SrSeS (Cc)

SrSeS was modelled from BaSeS (Cc; itself made from BaS2 by substitution) by replacing Ba by Sr.

Method
Our DFT code relaxed the cell in LDA, with our DFT code's soft PAW datasets, plane waves to 420 eV, Gaussian smearing of 0.02 eV. That geometry also served for the hybrid PBE0@PBE (GPAW). A copy was also relaxed with the machine-learned potential MACE-MPA-0 and r2SCAN (our DFT code).

Computing times, on virtual CPUs of a shared Intel Xeon (Granite Rapids) server
Method | k-points | One run
LDA (our DFT code) | 6×6×3 | 24 s on 1 CPU
r2SCAN (our DFT code) | 6×6×3 | 44 s on 1 CPU
PBE0@PBE (GPAW) | 4×4×2 | not given
MACE-MPA-0 | n/a | under 1 s on 1 CPU
One run is the wall time to compute the 6-atom cell from scratch, at fixed geometry with those k-points, plus any analysis of its bands, orbitals and charges, which differs between methods.

The formation energy's elemental references include the S8 molecule.

Structure
The crystal is monoclinic, Cc (No. 9), with a = 9.046 Å, b = 4.535 Å, c = 8.422 Å, β = 118.2°. Its sites are S 4a (0.344, 0.121, 0.471); Se 4a (0.156, 0.626, 0.029); Sr 4a (0.500, 0.374, 0.250). Sr has 4 S at 2.99 to 3.10 and 4 Se at 2.99 to 3.08 Å.

Properties
Property | Method and value
Band gap (eV) | LDA gives 0.75, PBE0@PBE gives 2.47, r2SCAN gives 1.29
Formation energy (eV/atom) | LDA gives −1.466, MACE-MPA-0 gives −1.330, r2SCAN gives −1.579
Volume per atom (Å³) | LDA gives 25.36, MACE-MPA-0 gives 28.22, r2SCAN gives 27.62
Bulk modulus (GPa) | LDA gives 48, MACE-MPA-0 gives 35, r2SCAN gives 40
Harmonic-mean electron mass (m_e) | LDA gives 0.198
Harmonic-mean hole mass (m_e) | LDA gives 1.09
Shear modulus (GPa) | LDA gives 20, MACE-MPA-0 gives 14, r2SCAN gives 19

In LDA the gap is indirect; the valence edge is mainly S p and Se p; the conduction edge is mainly Se p and S p.

Stability
At 0 K, LDA finds no imaginary vibration at the zone centre.